Relaxed structures: Sc3BSn

In Sc3BSn, one Sn atom in 7 was replaced by Sb or Pb. All runs used one cell of 35 atoms, in which the atoms and the lattice relaxed.

Sc3BSn (R-3m), relaxed in r2SCAN (our DFT code):
{"group": "R-3m", "cell": {"a": 6.574, "c": 8.048}, "sites": [["B", "3b", 0, 0, 0.5], ["Sc", "9e", 0, 0.5, 0], ["Sn", "3a", 0, 0, 0]]}

Sc3BSn (started in R-3m), relaxed in PBEsol (our DFT code):
{"group": "Pm-3m", "cell": {"a": 4.602}, "sites": [["B", "1b", 0.5, 0.5, 0.5], ["Sc", "3c", 0, 0.5, 0.5], ["Sn", "1a", 0, 0, 0]]}

Sc3BSn (R-3m), relaxed in SG4 (VASP):
{"group": "R-3m", "cell": {"a": 6.518, "c": 7.984}, "sites": [["B", "3b", 0, 0, 0.5], ["Sc", "9e", 0, 0.5, 0], ["Sn", "3a", 0, 0, 0]]}

Sc3BSn (R-3m), relaxed in r2SCAN+rVV10 (our DFT code):
{"group": "R-3m", "cell": {"a": 6.556, "c": 8.027}, "sites": [["B", "3b", 0, 0, 0.5], ["Sc", "9e", 0, 0.5, 0], ["Sn", "3a", 0, 0, 0]]}

Sb substituting for Sn in Sc3BSn (R-3m), 1 in 7, relaxed in r2SCAN (our DFT code):
{"group": "R-3", "cell": {"a": 17.379, "c": 8.047}, "sites": [["B", "3b", 0, 0, 0.5], ["B", "18f", 0.0475, 0.8098, 0.1665], ["Sb", "3a", 0, 0, 0], ["Sc", "9e", 0, 0.5, 0], ["Sc", "18f", 0.0239, 0.4048, 0.333], ["Sc", "18f", 0.024, 0.9043, 0.3349], ["Sc", "18f", 0.0719, 0.2155, 0.9997], ["Sn", "18f", 0.0475, 0.8097, 0.6672]]}

Sb substituting for Sn in Sc3BSn (R-3m), 1 in 7, relaxed in PBEsol (our DFT code):
{"group": "R-3", "cell": {"a": 17.208, "c": 7.97}, "sites": [["B", "3b", 0, 0, 0.5], ["B", "18f", 0.0475, 0.8098, 0.1665], ["Sb", "3a", 0, 0, 0], ["Sc", "9e", 0, 0.5, 0], ["Sc", "18f", 0.0239, 0.4048, 0.333], ["Sc", "18f", 0.024, 0.9044, 0.3347], ["Sc", "18f", 0.0719, 0.2153, 0.9997], ["Sn", "18f", 0.0475, 0.8097, 0.6672]]}

Sb substituting for Sn in Sc3BSn (R-3m), 1 in 7, relaxed in SG4 (VASP):
{"group": "R-3", "cell": {"a": 17.233, "c": 7.981}, "sites": [["B", "3b", 0, 0, 0.5], ["B", "18f", 0.0475, 0.8098, 0.1665], ["Sb", "3a", 0, 0, 0], ["Sc", "9e", 0, 0.5, 0], ["Sc", "18f", 0.0239, 0.4048, 0.333], ["Sc", "18f", 0.024, 0.9044, 0.3346], ["Sc", "18f", 0.0718, 0.2152, 0.9997], ["Sn", "18f", 0.0475, 0.8097, 0.6673]]}

Sb substituting for Sn in Sc3BSn (R-3m), 1 in 7, relaxed in r2SCAN+rVV10 (our DFT code):
{"group": "R-3", "cell": {"a": 17.332, "c": 8.026}, "sites": [["B", "3b", 0, 0, 0.5], ["B", "18f", 0.0475, 0.8098, 0.1665], ["Sb", "3a", 0, 0, 0], ["Sc", "9e", 0, 0.5, 0], ["Sc", "18f", 0.0239, 0.4048, 0.333], ["Sc", "18f", 0.024, 0.9043, 0.3349], ["Sc", "18f", 0.0719, 0.2155, 0.9997], ["Sn", "18f", 0.0475, 0.8097, 0.6672]]}

Pb substituting for Sn in Sc3BSn (R-3m), 1 in 7, relaxed in r2SCAN (our DFT code):
{"group": "R-3", "cell": {"a": 17.405, "c": 8.054}, "sites": [["B", "3b", 0, 0, 0.5], ["B", "18f", 0.0476, 0.8095, 0.1667], ["Pb", "3a", 0, 0, 0], ["Sc", "9e", 0, 0.5, 0], ["Sc", "18f", 0.0239, 0.4047, 0.3331], ["Sc", "18f", 0.024, 0.9045, 0.3343], ["Sc", "18f", 0.0717, 0.2151, 0.9999], ["Sn", "18f", 0.0476, 0.8096, 0.6668]]}

Pb substituting for Sn in Sc3BSn (R-3m), 1 in 7, relaxed in PBEsol (our DFT code):
{"group": "R-3", "cell": {"a": 17.233, "c": 7.978}, "sites": [["B", "3b", 0, 0, 0.5], ["B", "18f", 0.0476, 0.8095, 0.1667], ["Pb", "3a", 0, 0, 0], ["Sc", "9e", 0, 0.5, 0], ["Sc", "18f", 0.0239, 0.4046, 0.333], ["Sc", "18f", 0.024, 0.9045, 0.3344], ["Sc", "18f", 0.0717, 0.2152, 0.9999], ["Sn", "18f", 0.0476, 0.8096, 0.6668]]}

Pb substituting for Sn in Sc3BSn (R-3m), 1 in 7, relaxed in SG4 (VASP):
{"group": "R-3", "cell": {"a": 17.258, "c": 7.99}, "sites": [["B", "3b", 0, 0, 0.5], ["B", "18f", 0.0476, 0.8095, 0.1667], ["Pb", "3a", 0, 0, 0], ["Sc", "9e", 0, 0.5, 0], ["Sc", "18f", 0.0239, 0.4046, 0.333], ["Sc", "18f", 0.024, 0.9045, 0.3344], ["Sc", "18f", 0.0717, 0.2152, 0.9999], ["Sn", "18f", 0.0476, 0.8096, 0.6669]]}

Pb substituting for Sn in Sc3BSn (R-3m), 1 in 7, relaxed in r2SCAN+rVV10 (our DFT code):
{"group": "R-3", "cell": {"a": 17.357, "c": 8.032}, "sites": [["B", "3b", 0, 0, 0.5], ["B", "18f", 0.0476, 0.8095, 0.1667], ["Pb", "3a", 0, 0, 0], ["Sc", "9e", 0, 0.5, 0], ["Sc", "18f", 0.0239, 0.4047, 0.3331], ["Sc", "18f", 0.0239, 0.9045, 0.3342], ["Sc", "18f", 0.0717, 0.2151, 0.9999], ["Sn", "18f", 0.0476, 0.8096, 0.6668]]}
